Relaxed structures: MgGeP2

In MgGeP2, a fraction x of the P atoms was replaced by N. Every composition used one cell of 8 atoms with 4 of these sites, and the atoms and the lattice relaxed.

Mg2Ge2P3N (C2), relaxed in PBEsol (VASP):
{"group": "C2", "cell": {"a": 11.043, "b": 5.57, "c": 5.477, "beta": 117.16}, "sites": [["Ge", "4c", 0.1153, 0.3444, 0.395], ["Mg", "4c", 0.1044, 0.9178, 0.8228], ["N", "2b", 0, 0.1617, 0.5], ["P", "2a", 0, 0.5775, 0], ["P", "4c", 0.2468, 0.6182, 0.7289]]}

MgGePN (I212121), relaxed in PBEsol (VASP):
{"group": "I2_12_12_1", "cell": {"a": 5.197, "b": 5.325, "c": 9.264}, "sites": [["Ge", "4c", 0, 0.25, 0.1046], ["Mg", "4c", 0, 0.25, 0.5798], ["N", "4b", 0.25, 0.4468, 0], ["P", "4a", 0.242, 0, 0.25]]}

MgGePN (I212121), relaxed in LDA (GPAW):
{"group": "I2_12_12_1", "cell": {"a": 5.143, "b": 5.271, "c": 9.258}, "sites": [["Ge", "4c", 0, 0.25, 0.1054], ["Mg", "4c", 0, 0.25, 0.5794], ["N", "4b", 0.25, 0.4489, 0], ["P", "4a", 0.2457, 0, 0.25]]}

Mg2Ge2PN3 (C2), relaxed in PBEsol (VASP):
{"group": "C2", "cell": {"a": 9.852, "b": 4.998, "c": 5.083, "beta": 118.53}, "sites": [["Ge", "4c", 0.135, 0.5975, 0.9086], ["Mg", "4c", 0.1473, 0.1638, 0.3607], ["N", "2a", 0, 0.402, 0], ["N", "4c", 0.2497, 0.8619, 0.203], ["P", "2b", 0, 0.8515, 0.5]]}
